Relaxed structures: TaWMo2

In TaWMo2, every W atom was replaced by Ti or Nb. Each began in the structure of TaWMo2, and the atoms and the lattice relaxed within its symmetry.

TaNbMo2 (Fm-3m), held on the lattice of TaWMo2, relaxed in PBEsol:
{"group": "Fm-3m", "cell": {"a": 6.334}, "sites": [["Mo", "8c", 0.25, 0.25, 0.25], ["Nb", "4a", 0, 0, 0], ["Ta", "4b", 0, 0, 0.5]]}

TaNbMo2 (Fm-3m), held on the lattice of TaWMo2, relaxed in r2SCAN:
{"group": "Fm-3m", "cell": {"a": 6.371}, "sites": [["Mo", "8c", 0.25, 0.25, 0.25], ["Nb", "4a", 0, 0, 0], ["Ta", "4b", 0, 0, 0.5]]}
